Relaxed structures: Zr2NbB4

In Zr2NbB4, every Zr atom was replaced by V, Mn or Ta. Each began in the structure of Zr2NbB4, and the atoms and the lattice relaxed within its symmetry.

Zr2NbB4 (Immm), relaxed in PBEsol (Quantum ESPRESSO):
{"group": "Immm", "cell": {"a": 3.149, "b": 3.414, "c": 14.719}, "sites": [["B", "4i", 0, 0, 0.3776], ["B", "4j", 0, 0.5, 0.0614], ["Nb", "2b", 0, 0.5, 0.5], ["Zr", "4i", 0, 0, 0.1818]]}

V2NbB4 (Immm), held on the lattice of Zr2NbB4, relaxed in PBEsol (Quantum ESPRESSO):
{"group": "Immm", "cell": {"a": 3.149, "b": 3.414, "c": 14.718}, "sites": [["B", "4i", 0, 0, 0.3644], ["B", "4j", 0, 0.5, 0.0701], ["Nb", "2b", 0, 0.5, 0.5], ["V", "4i", 0, 0, 0.1836]]}
